Relaxed structures: MgNi2O4

In MgNi2O4, one Ni atom in 12 was replaced by Co, Ge or Sn. All runs used one cell of 42 atoms, in which the atoms and the lattice relaxed.

Co substituting for Ni in MgNi2O4 (Cmcm), 1 in 12, spin-polarized, relaxed in r2SCAN:
42
Lattice="4.2899 -4.6485 -0.0031 -4.2899 -4.6485 -0.0031 0 -0.0064 -9.2893" pbc="T T T"
O -4.228 -4.681 -9.129
O -1.492 -4.681 -9.129
Co -2.86 -5.925 -8.633
Ni -0.024 -5.89 -8.637
Ni 2.884 -5.89 -8.637
O -1.511 -7.212 -8.262
O 1.43 -7.142 -8.261
O 0.081 -2.563 -8.259
Mg 0.01 -8.321 -7.073
Mg -1.44 -3.672 -7.07
O -0.001 -5.064 -6.966
O 2.861 -5.064 -6.966
O -2.86 -5.097 -6.941
Mg 1.43 -3.65 -6.916
O 1.43 -7.295 -5.715
O -1.382 -7.191 -5.687
O -0.048 -2.543 -5.684
Ni -2.86 -5.928 -5.296
Ni 0.024 -5.926 -5.318
Ni 2.836 -5.926 -5.318
O 1.43 -4.697 -4.795
O -4.242 -4.642 -4.521
O -1.478 -4.642 -4.521
Ni -2.86 -3.397 -3.998
Ni -0.02 -3.413 -3.998
Ni 2.88 -3.413 -3.998
O 0.073 -6.746 -3.62
O 1.43 -2.169 -3.627
O -1.503 -2.097 -3.617
Mg -1.443 -5.644 -2.365
Mg 0.013 -0.996 -2.362
O -2.86 -4.213 -2.318
O -0.007 -4.24 -2.336
O 2.867 -4.24 -2.336
Mg 1.43 -5.642 -2.231
O 1.43 -1.971 -1.079
O -0.049 -6.749 -1.04
O -1.381 -2.1 -1.036
Ni 0.029 -3.365 -0.679
Ni 2.831 -3.365 -0.679
Ni -2.86 -3.384 -0.644
O 1.43 -4.591 -0.156

Co substituting for Ni in MgNi2O4 (Cmcm), 1 in 12, spin-polarized, relaxed in PBEsol:
42
Lattice="4.2942 -4.6261 0.0031 -4.2942 -4.6261 0.0031 0 0.0061 -9.2531" pbc="T T T"
O -4.223 -4.628 -9.071
O -1.502 -4.628 -9.071
Co -2.863 -5.876 -8.584
Ni -0.016 -5.846 -8.595
Ni 2.879 -5.846 -8.595
O -1.504 -7.141 -8.228
O 1.431 -7.09 -8.232
O 0.073 -2.515 -8.231
Mg 0.004 -8.265 -7.027
Mg -1.436 -3.638 -7.03
O -2.863 -5.055 -6.906
O 0.005 -5.028 -6.932
O 2.857 -5.028 -6.932
Mg 1.431 -3.617 -6.877
O -1.4 -7.156 -5.654
O 1.431 -7.214 -5.67
O -0.032 -2.53 -5.657
Ni -2.863 -5.894 -5.272
Ni 0.013 -5.887 -5.284
Ni 2.849 -5.887 -5.284
O 1.431 -4.643 -4.719
O -1.449 -4.651 -4.527
O 0.018 -0.025 -4.531
Ni -2.863 -3.385 -3.97
Ni -0.014 -3.395 -3.979
Ni 2.877 -3.395 -3.979
O 0.034 -6.721 -3.598
O -1.465 -2.095 -3.601
O 1.431 -2.146 -3.612
Mg -1.439 -5.623 -2.381
Mg 0.008 -0.997 -2.384
O -2.863 -4.205 -2.296
O -0.01 -4.218 -2.321
O 2.873 -4.218 -2.321
Mg 1.431 -5.613 -2.22
O 1.431 -1.969 -1.054
O -0.038 -6.727 -1.02
O -1.393 -2.101 -1.023
Ni 0.026 -3.347 -0.677
Ni 2.837 -3.347 -0.677
Ni -2.863 -3.368 -0.642
O 1.431 -4.579 -0.151

Ge substituting for Ni in MgNi2O4 (Cmcm), 1 in 12, spin-polarized, relaxed in r2SCAN:
42
Lattice="4.2947 -4.6655 0.0037 -4.2947 -4.6655 0.0037 0 0.007 -9.344" pbc="T T T"
O -4.244 -4.69 -9.204
O -1.483 -4.69 -9.204
Ge -2.863 -5.91 -8.664
Ni -0.008 -5.894 -8.687
Ni 2.871 -5.894 -8.687
O -1.516 -7.231 -8.293
O 1.432 -7.131 -8.305
O 0.085 -2.566 -8.297
Mg -0.003 -8.307 -7.067
Mg -1.429 -3.641 -7.071
O -2.863 -5.091 -7.025
O -0.015 -5.08 -6.998
O 2.878 -5.08 -6.998
Mg 1.432 -3.702 -6.844
O 1.432 -7.326 -5.738
O -1.366 -7.231 -5.702
O -0.066 -2.566 -5.706
Ni -2.863 -5.939 -5.313
Ni 0.024 -5.948 -5.341
Ni 2.839 -5.948 -5.341
O 1.432 -4.715 -4.844
O -4.26 -4.637 -4.522
O -1.466 -4.637 -4.522
Ni -2.863 -3.403 -4.017
Ni -0.024 -3.422 -4.005
Ni 2.887 -3.422 -4.005
O 0.085 -6.755 -3.635
O 1.432 -2.199 -3.627
O -1.517 -2.09 -3.639
Mg -1.445 -5.664 -2.401
Mg 0.013 -0.999 -2.404
O -0.009 -4.253 -2.338
O 2.872 -4.253 -2.338
O -2.863 -4.226 -2.342
Mg 1.432 -5.659 -2.234
O 1.432 -1.967 -1.066
O -0.059 -6.77 -1.044
O -1.373 -2.104 -1.047
Ni -2.863 -3.375 -0.671
Ni 0.027 -3.383 -0.686
Ni 2.836 -3.383 -0.686
O 1.432 -4.618 -0.185

Ge substituting for Ni in MgNi2O4 (Cmcm), 1 in 12, spin-polarized, relaxed in PBEsol:
42
Lattice="4.3 -4.6507 0.0057 -4.3 -4.6507 0.0057 0 0.0112 -9.3022" pbc="T T T"
O -4.241 -4.661 -9.153
O -1.492 -4.661 -9.153
Ge -2.867 -5.886 -8.617
Ni -0.002 -5.872 -8.641
Ni 2.869 -5.872 -8.641
O -1.509 -7.201 -8.253
O 1.433 -7.115 -8.278
O 0.076 -2.55 -8.259
Mg -0.007 -8.271 -7.027
O -2.867 -5.07 -6.957
O -0.013 -5.056 -6.964
O 2.88 -5.056 -6.964
Mg -1.427 -3.621 -7.033
Mg 1.433 -3.691 -6.805
O 1.433 -7.274 -5.7
O -1.389 -7.189 -5.668
O -0.044 -2.538 -5.674
Ni -2.867 -5.923 -5.28
Ni 0.014 -5.915 -5.308
Ni 2.852 -5.915 -5.308
O 1.433 -4.68 -4.796
O -4.275 -4.654 -4.523
O -1.458 -4.654 -4.523
Ni -2.867 -3.394 -3.992
Ni -0.021 -3.407 -3.986
Ni 2.888 -3.407 -3.986
O 0.053 -6.734 -3.615
O 1.433 -2.168 -3.629
O -1.486 -2.084 -3.621
Mg -1.442 -5.647 -2.413
Mg 0.008 -0.996 -2.418
O -2.867 -4.216 -2.318
O -0.011 -4.24 -2.329
O 2.878 -4.24 -2.329
Mg 1.433 -5.639 -2.23
O 1.433 -1.982 -1.073
O -0.047 -6.765 -1.027
O -1.386 -2.115 -1.033
Ni -2.867 -3.359 -0.67
Ni 0.026 -3.376 -0.687
Ni 2.841 -3.376 -0.687
O 1.433 -4.626 -0.188

Sn substituting for Ni in MgNi2O4 (Cmcm), 1 in 12, spin-polarized, relaxed in r2SCAN:
42
Lattice="4.3182 -4.7111 -0.0132 -4.3182 -4.7111 -0.0132 0 -0.0261 -9.3923" pbc="T T T"
O -1.415 -4.754 -9.394
O 4.294 -4.754 -9.394
Ni 0.022 -6.002 -8.768
Ni 2.856 -6.002 -8.768
Sn -2.879 -6.014 -8.699
O -1.437 -7.432 -8.351
O 1.439 -7.281 -8.381
O -0.002 -2.721 -8.338
Mg -0.024 -8.365 -7.058
O -0.035 -5.168 -7.052
O 2.914 -5.168 -7.052
O -2.879 -5.048 -6.964
Mg -1.416 -3.654 -7.045
Mg 1.439 -3.831 -6.85
O 1.439 -7.367 -5.768
O -1.39 -7.285 -5.749
O -0.05 -2.574 -5.736
Ni 0.018 -6.008 -5.378
Ni 2.861 -6.008 -5.378
Ni -2.879 -5.982 -5.322
O 1.439 -4.766 -4.893
O 0.045 -9.382 -4.573
O -1.485 -4.671 -4.56
Ni -0.021 -3.453 -4.037
Ni 2.9 -3.453 -4.037
Ni -2.879 -3.426 -4.041
O 0.081 -6.825 -3.676
O 1.439 -2.213 -3.676
O -1.521 -2.114 -3.663
Mg -1.45 -5.719 -2.412
O -2.879 -4.267 -2.368
O -0.005 -4.307 -2.384
O 2.884 -4.307 -2.384
Mg 0.01 -1.008 -2.399
Mg 1.439 -5.715 -2.265
O 1.439 -2.075 -1.172
O -0.038 -6.857 -1.084
O -1.402 -2.146 -1.071
Ni 0.01 -3.456 -0.719
Ni 2.869 -3.456 -0.719
Ni -2.879 -3.407 -0.701
O 1.439 -4.695 -0.222

Sn substituting for Ni in MgNi2O4 (Cmcm), 1 in 12, spin-polarized, relaxed in PBEsol (doubtful):
42
Lattice="4.3363 -4.6933 -0.003 -4.3363 -4.6933 -0.003 0 -0.0058 -9.3142" pbc="T T T"
O 1.445 -4.798 -9.155
Ni 0.051 -5.997 -8.667
Ni 2.84 -5.997 -8.667
Sn -2.891 -5.946 -8.616
O 1.445 -7.432 -8.278
O -1.358 -7.315 -8.281
O -0.088 -2.622 -8.278
O -0.079 -5.132 -7.001
O 2.97 -5.132 -7.001
Mg -0.007 -8.305 -6.865
O -2.891 -5.026 -6.874
Mg -1.439 -3.611 -6.862
Mg 1.445 -3.864 -6.841
O 1.445 -7.298 -5.694
O -1.441 -7.208 -5.673
O -0.004 -2.515 -5.67
Ni -0.013 -5.945 -5.316
Ni 2.904 -5.945 -5.316
Ni -2.891 -5.943 -5.25
O 1.445 -4.724 -4.842
O 0.028 -9.323 -4.598
O -1.473 -4.63 -4.595
Ni -2.891 -3.387 -4.009
Ni 0.002 -3.411 -3.986
Ni 2.889 -3.411 -3.986
O 0.007 -6.757 -3.623
O -1.453 -2.063 -3.62
O 1.445 -2.138 -3.617
Mg -1.425 -5.653 -2.398
O -2.891 -4.242 -2.371
Mg -0.02 -0.96 -2.395
Mg 1.445 -5.735 -2.337
O 0.037 -4.28 -2.349
O 2.854 -4.28 -2.349
O 1.445 -2.274 -1.09
O 0.043 -6.794 -1.047
O -1.488 -2.101 -1.044
Ni -0.022 -3.462 -0.692
Ni 2.913 -3.462 -0.692
Ni -2.891 -3.412 -0.708
O -4.306 -4.702 -0.208
O -1.476 -4.702 -0.208
